ZrTiIr6 (R-3m)

ZrTiIr6 was built from TiIr3 (Pm-3m) by making a 2 + 2 superlattice of Ti and Zr (111) planes.

Method
Structure relaxed by r2SCAN in the program VASP. Relaxed separately: PBEsol (VASP) and the machine-learned potential MACE-MPA-0.

Computing times, on virtual CPUs of a shared Intel Xeon server
Method | k-points | One run
r2SCAN (VASP) | 7×7×7 | not given
r2SCAN (GPAW) | 7×7×7 | 28 min on 8 CPUs
PBEsol (VASP) | 7×7×7 | not given
MACE-MPA-0 | n/a | under 1 s on 1 CPU
One run is the wall time to compute the 16-atom cell from scratch, at fixed geometry with those k-points, plus any analysis of its bands, orbitals and charges, which differs between methods.

The density of states is a broadened average over interpolated bands, and can be 20% or more from the value at the Fermi level itself. The k-mesh alone can make changes of about 3% in the density of states, so its trend here is hardly resolved.

Structure
{"space_group": "R-3m (No. 166, hexagonal axes)", "abc_angstrom": [5.532, 5.532, 27.074], "angles": [90, 90, 120], "sites": [["Zr", "6c", 0, 0, 0.3746], ["Ti", "6c", 0, 0, 0.1249], ["Ir", "18h", 0.3294, 0.1647, 0.0432], ["Ir", "18h", 0.5021, 0.0041, 0.1264]]}

Stability
At 0 K, MACE-MPA-0 finds no imaginary vibration in a supercell of 64 atoms.

Properties
Property | r2SCAN | PBEsol | MACE-MPA-0
Formation energy (eV/atom) | −0.795 | −0.729 | −0.702
Volume per atom (Å³) | 14.95 | 14.68 | 15.26
Bulk modulus (GPa) | n/a | n/a | 291
Density of states within 0.4 eV of E_F (states/eV per atom) | 0.70 | 0.72 | n/a

It has no band gap in r2SCAN, and the states at the Fermi level are mainly Ir d.